Relaxed structures: TiSnF8

In a sheet of TiSnF8, every Ti atom was replaced by Si, Ge or Pb. Each began in the structure of TiSnF8, and the atoms and the in-plane lattice relaxed within its symmetry.

A sheet of SnSiF8, unstable to distortion according to a learned potential, relaxed in PBE (VASP):
10
Lattice="5.4956 0 0 0 5.4956 0 0 0 16.5964" pbc="T T F"
F 2.748 2.748 6.407
F 0 0 6.686
Si 0 0 8.298
F 1.267 1.267 8.298
F 4.228 1.267 8.298
Sn 2.748 2.748 8.298
F 1.267 4.228 8.298
F 4.228 4.228 8.298
F 0 0 9.91
F 2.748 2.748 10.189

A sheet of SnGeF8, unstable to distortion according to a learned potential, relaxed in PBE (VASP):
10
Lattice="5.6637 0 0 0 5.6637 0 0 0 16.7221" pbc="T T F"
F 2.832 2.832 6.465
F 0 0 6.639
Ge 0 0 8.361
F 1.355 1.355 8.361
F 4.309 1.355 8.361
Sn 2.832 2.832 8.361
F 1.355 4.309 8.361
F 4.309 4.309 8.361
F 0 0 10.084
F 2.832 2.832 10.257

A sheet of SnPbF8, unstable to distortion according to a learned potential, relaxed in PBE (VASP):
10
Lattice="6.0514 0 0 0 6.0514 0 0 0 16.9591" pbc="T T F"
F 0 0 6.502
F 3.026 3.026 6.571
Pb 0 0 8.48
F 1.559 1.559 8.48
F 4.492 1.559 8.48
Sn 3.026 3.026 8.48
F 1.559 4.492 8.48
F 4.492 4.492 8.48
F 3.026 3.026 10.388
F 0 0 10.457

A sheet of SnGeF8, held on the lattice of TiSnF8, relaxed in PBE (VASP):
10
Lattice="5.7246 0 0 0 5.7246 0 0 0 16.789" pbc="T T F"
F 2.862 2.862 6.499
F 0 0 6.674
Ge 0 0 8.395
F 1.37 1.37 8.395
F 4.355 1.37 8.395
Sn 2.862 2.862 8.395
F 1.37 4.355 8.395
F 4.355 4.355 8.395
F 0 0 10.115
F 2.862 2.862 10.29
